Cubic Nb6PbSi from first principles

This crystal was built from Nb3Si (Pm-3n) by replacing 50% of the Si by Pb in an ordered pattern.

PBEsol: plane-wave DFT (VASP), gave the structure
PET-OMat-S: machine-learned potential, relaxed for itself
r2SCAN: meta-GGA DFT (VASP), relaxed for itself

Computing times, on virtual CPUs of a shared server
Method | k-points | One run
PBEsol (VASP) | 7×7×7 | 75 s on 1 CPU
r2SCAN (VASP) | 7×7×7 | 2.4 min on 1 CPU
PET-OMat-S | n/a | under 1 s on 1 CPU
One run is the wall time to compute the 8-atom cell from scratch, at fixed geometry with those k-points, plus any analysis of its bands, orbitals and charges, which differs between methods.

The density of states is a broadened average over interpolated bands, and can be 20% or more from the value at the Fermi level itself. The orbitals' densities at the program's own Fermi level add up to more than the PBEsol density of states. Two such values in three are over 10% too low, and some by half. A review of the runs doubts the density of states, as the average over energy may be far from the value at the Fermi level itself, and can even change the other way.

Property | PBEsol | PET-OMat-S | r2SCAN
Formation energy (eV/atom) | −0.148 | −0.095 | n/a
Volume per atom (Å³) | 17.45 | 18.19 | 18.15
Bulk modulus (GPa) | 183 | 151 | 176
Density of states within 0.4 eV of E_F (states/eV per atom) | 0.99 | n/a | 0.96
Shear modulus (GPa) | 76 | 55 | 63
Debye temperature from elasticity (K) | 365 | 313 | 335

It has no band gap in PBEsol, and the states at the Fermi level are mainly Nb d.

At 0 K, PBEsol finds no imaginary vibration at the zone centre.

The crystal is cubic (Pm-3). Its primitive cell in POSCAR format:
Nb6PbSi
1.0
5.1874 0 0
0 5.1874 0
0 0 5.1874
Pb Si Nb
1 1 6
Direct
0.5 0.5 0.5
0 0 0
0 0.5 0.7607
0.5 0.2393 0
0.7607 0 0.5
0 0.5 0.2393
0.5 0.7607 0
0.2393 0 0.5